Relaxed structures: MnPt2Al

Biaxial strain was applied to MnPt2Al in the (010) plane. Positive strain is tensile. Indices refer to the conventional cell of the ordered crystal (Cmmm). On the tetragonal axes of the simpler crystal in which Al and Mn aren't told apart, (010) is of the type {001}. The atoms and the rest of the lattice relaxed, so that the only stress is the imposed one.

MnPt2Al (Cmmm), spin-polarized, not the ground state, relaxed in rVV10 (our DFT code) (doubtful):
{"group": "Cmmm", "cell": {"a": 5.746, "b": 7.204, "c": 2.909}, "sites": [["Al", "2d", 0, 0, 0.5], ["Mn", "2c", 0, 0.5, 0.5], ["Pt", "4e", 0.25, 0.25, 0]]}

MnPt2Al (Cmmm), +1% biaxial strain in the (010) plane, spin-polarized, not the ground state, relaxed in PBEsol (VASP) (doubtful):
{"group": "Cmmm", "cell": {"a": 5.677, "b": 7.033, "c": 2.871}, "sites": [["Al", "2d", 0, 0, 0.5], ["Mn", "2c", 0, 0.5, 0.5], ["Pt", "4e", 0.25, 0.25, 0]]}

MnPt2Al (Cmmm), +1% biaxial strain in the (010) plane, spin-polarized, not the ground state, relaxed in rVV10 (our DFT code) (doubtful):
{"group": "Cmmm", "cell": {"a": 5.804, "b": 7.117, "c": 2.938}, "sites": [["Al", "2d", 0, 0, 0.5], ["Mn", "2c", 0, 0.5, 0.5], ["Pt", "4e", 0.25, 0.25, 0]]}

MnPt2Al (Cmmm), +1% biaxial strain in the (010) plane, spin-polarized, not the ground state, relaxed in r2SCAN (our DFT code) (doubtful):
{"group": "Cmmm", "cell": {"a": 5.768, "b": 7.024, "c": 2.905}, "sites": [["Al", "2d", 0, 0, 0.5], ["Mn", "2c", 0, 0.5, 0.5], ["Pt", "4e", 0.25, 0.25, 0]]}

MnPt2Al (Cmmm), +2% biaxial strain in the (010) plane, spin-polarized, not the ground state, relaxed in PBEsol (VASP) (doubtful):
{"group": "Cmmm", "cell": {"a": 5.733, "b": 6.944, "c": 2.9}, "sites": [["Al", "2d", 0, 0, 0.5], ["Mn", "2c", 0, 0.5, 0.5], ["Pt", "4e", 0.25, 0.25, 0]]}

MnPt2Al (Cmmm), +2% biaxial strain in the (010) plane, spin-polarized, not the ground state, relaxed in rVV10 (our DFT code) (doubtful):
{"group": "Cmmm", "cell": {"a": 5.861, "b": 7.019, "c": 2.968}, "sites": [["Al", "2d", 0, 0, 0.5], ["Mn", "2c", 0, 0.5, 0.5], ["Pt", "4e", 0.25, 0.25, 0]]}

MnPt2Al (Cmmm), +2% biaxial strain in the (010) plane, spin-polarized, not the ground state, relaxed in r2SCAN (our DFT code) (doubtful):
{"group": "Cmmm", "cell": {"a": 5.826, "b": 6.927, "c": 2.934}, "sites": [["Al", "2d", 0, 0, 0.5], ["Mn", "2c", 0, 0.5, 0.5], ["Pt", "4e", 0.25, 0.25, 0]]}

MnPt2Al (Cmmm), +3% biaxial strain in the (010) plane, spin-polarized, not the ground state, relaxed in PBEsol (VASP) (doubtful):
{"group": "Cmmm", "cell": {"a": 5.789, "b": 6.847, "c": 2.928}, "sites": [["Al", "2d", 0, 0, 0.5], ["Mn", "2c", 0, 0.5, 0.5], ["Pt", "4e", 0.25, 0.25, 0]]}

MnPt2Al (Cmmm), +3% biaxial strain in the (010) plane, spin-polarized, not the ground state, relaxed in rVV10 (our DFT code):
{"group": "Cmmm", "cell": {"a": 5.918, "b": 6.912, "c": 2.997}, "sites": [["Al", "2d", 0, 0, 0.5], ["Mn", "2c", 0, 0.5, 0.5], ["Pt", "4e", 0.25, 0.25, 0]]}

MnPt2Al (Cmmm), +3% biaxial strain in the (010) plane, spin-polarized, not the ground state, relaxed in r2SCAN (our DFT code):
{"group": "Cmmm", "cell": {"a": 5.883, "b": 6.81, "c": 2.962}, "sites": [["Al", "2d", 0, 0, 0.5], ["Mn", "2c", 0, 0.5, 0.5], ["Pt", "4e", 0.25, 0.25, 0]]}

MnPt2Al (Cmmm), +3% biaxial strain in the (010) plane, other dimensions held, spin-polarized, not the ground state, relaxed in PBEsol (VASP) (doubtful):
{"group": "Cmmm", "cell": {"a": 5.789, "b": 7.113, "c": 2.928}, "sites": [["Al", "2d", 0, 0, 0.5], ["Mn", "2c", 0, 0.5, 0.5], ["Pt", "4e", 0.25, 0.25, 0]]}

MnPt2Al (Cmmm), +3% biaxial strain in the (010) plane, other dimensions held, spin-polarized, not the ground state, relaxed in rVV10 (our DFT code) (doubtful):
{"group": "Cmmm", "cell": {"a": 5.918, "b": 7.204, "c": 2.997}, "sites": [["Al", "2d", 0, 0, 0.5], ["Mn", "2c", 0, 0.5, 0.5], ["Pt", "4e", 0.25, 0.25, 0]]}

MnPt2Al (Cmmm), +3% biaxial strain in the (010) plane, other dimensions held, spin-polarized, not the ground state, relaxed in r2SCAN (our DFT code) (doubtful):
{"group": "Cmmm", "cell": {"a": 5.883, "b": 7.108, "c": 2.962}, "sites": [["Al", "2d", 0, 0, 0.5], ["Mn", "2c", 0, 0.5, 0.5], ["Pt", "4e", 0.25, 0.25, 0]]}
